Relaxed structures: CdO

A uniaxial stress strained CdO along [001]. Positive strain is tensile. The atoms and the rest of the lattice relaxed, so that the only stress is the imposed one.

CdO (Fm-3m), +0.75% uniaxial strain along [001], relaxed in r2SCAN (VASP):
{"group": "I4/mmm", "cell": {"a": 3.333, "c": 4.76}, "sites": [["Cd", "2a", 0, 0, 0], ["O", "2b", 0, 0, 0.5]]}

CdO (Fm-3m), +0.75% uniaxial strain along [001], relaxed in PBEsol (VASP):
{"group": "I4/mmm", "cell": {"a": 3.32, "c": 4.742}, "sites": [["Cd", "2a", 0, 0, 0], ["O", "2b", 0, 0, 0.5]]}

CdO (Fm-3m), +0.75% uniaxial strain along [001], relaxed in LDA (Quantum ESPRESSO):
{"group": "I4/mmm", "cell": {"a": 3.279, "c": 4.683}, "sites": [["Cd", "2a", 0, 0, 0], ["O", "2b", 0, 0, 0.5]]}

CdO (Fm-3m), +1.5% uniaxial strain along [001], relaxed in r2SCAN (VASP):
{"group": "I4/mmm", "cell": {"a": 3.325, "c": 4.795}, "sites": [["Cd", "2a", 0, 0, 0], ["O", "2b", 0, 0, 0.5]]}

CdO (Fm-3m), +1.5% uniaxial strain along [001], relaxed in PBEsol (VASP):
{"group": "I4/mmm", "cell": {"a": 3.313, "c": 4.778}, "sites": [["Cd", "2a", 0, 0, 0], ["O", "2b", 0, 0, 0.5]]}

CdO (Fm-3m), +1.5% uniaxial strain along [001], relaxed in LDA (Quantum ESPRESSO):
{"group": "I4/mmm", "cell": {"a": 3.271, "c": 4.718}, "sites": [["Cd", "2a", 0, 0, 0], ["O", "2b", 0, 0, 0.5]]}

CdO (Fm-3m), +2.25% uniaxial strain along [001], relaxed in r2SCAN (VASP):
{"group": "I4/mmm", "cell": {"a": 3.318, "c": 4.831}, "sites": [["Cd", "2a", 0, 0, 0], ["O", "2b", 0, 0, 0.5]]}

CdO (Fm-3m), +2.25% uniaxial strain along [001], relaxed in PBEsol (VASP):
{"group": "I4/mmm", "cell": {"a": 3.305, "c": 4.813}, "sites": [["Cd", "2a", 0, 0, 0], ["O", "2b", 0, 0, 0.5]]}

CdO (Fm-3m), +2.25% uniaxial strain along [001], relaxed in LDA (Quantum ESPRESSO):
{"group": "I4/mmm", "cell": {"a": 3.264, "c": 4.753}, "sites": [["Cd", "2a", 0, 0, 0], ["O", "2b", 0, 0, 0.5]]}

CdO (Fm-3m), +2.25% uniaxial strain along [001], other dimensions held, relaxed in r2SCAN (VASP):
{"group": "I4/mmm", "cell": {"a": 3.341, "c": 4.831}, "sites": [["Cd", "2a", 0, 0, 0], ["O", "2b", 0, 0, 0.5]]}

CdO (Fm-3m), +2.25% uniaxial strain along [001], other dimensions held, relaxed in PBEsol (VASP):
{"group": "I4/mmm", "cell": {"a": 3.328, "c": 4.813}, "sites": [["Cd", "2a", 0, 0, 0], ["O", "2b", 0, 0, 0.5]]}

CdO (Fm-3m), +2.25% uniaxial strain along [001], other dimensions held, relaxed in LDA (Quantum ESPRESSO):
{"group": "I4/mmm", "cell": {"a": 3.287, "c": 4.753}, "sites": [["Cd", "2a", 0, 0, 0], ["O", "2b", 0, 0, 0.5]]}
